Relaxed structures: K2PtC2

The amount of Au in strained K2PtC2 was varied, by putting it in place of one Pt atom in cells of 30 and 20 atoms. In each cell the atoms and the lattice normal to the strained plane relaxed.

K2PtC2 (P-3m1), under +2% of biaxial strain in the (0001) plane, relaxed in PBE (VASP):
{"group": "P-3m1", "cell": {"a": 5.291, "c": 5.217}, "sites": [["C", "2c", 0, 0, 0.1225], ["K", "2d", "1/3", "2/3", 0.772], ["Pt", "1b", 0, 0, 0.5]]}

Au substituting for Pt in K2PtC2 (P-3m1), under +2% of biaxial strain in the (0001) plane, 16.7% Au, relaxed in PBE (VASP):
{"group": "P-31m", "cell": {"a": 9.165, "c": 10.469}, "sites": [["Au", "1b", 0, 0, 0.5], ["C", "2e", 0, 0, 0.1881], ["C", "2e", 0, 0, 0.3097], ["C", "4h", "1/3", "2/3", 0.189], ["C", "4h", "1/3", "2/3", 0.311], ["K", "6k", 0, 0.3345, 0.1326], ["K", "6k", 0, 0.3446, 0.6435], ["Pt", "1a", 0, 0, 0], ["Pt", "2c", "1/3", "2/3", 0], ["Pt", "2d", "1/3", "2/3", 0.5]]}

Au substituting for Pt in K2PtC2 (P-3m1), under +2% of biaxial strain in the (0001) plane, 25% Au, relaxed in PBE (VASP):
{"group": "C2/m", "cell": {"a": 10.45, "b": 10.583, "c": 10.536, "beta": 119.55}, "sites": [["Au", "2a", 0, 0, 0], ["C", "4i", 0.188, 0.5, 0.0004], ["C", "4i", 0.1901, 0, 0], ["C", "8j", 0.0615, 0.25, 0.5005], ["K", "4i", 0.1932, 0.5, 0.6546], ["K", "4i", 0.1948, 0, 0.664], ["K", "8j", 0.0558, 0.2569, 0.8255], ["Pt", "2b", 0, 0.5, 0], ["Pt", "4f", 0.25, 0.25, 0.5]]}
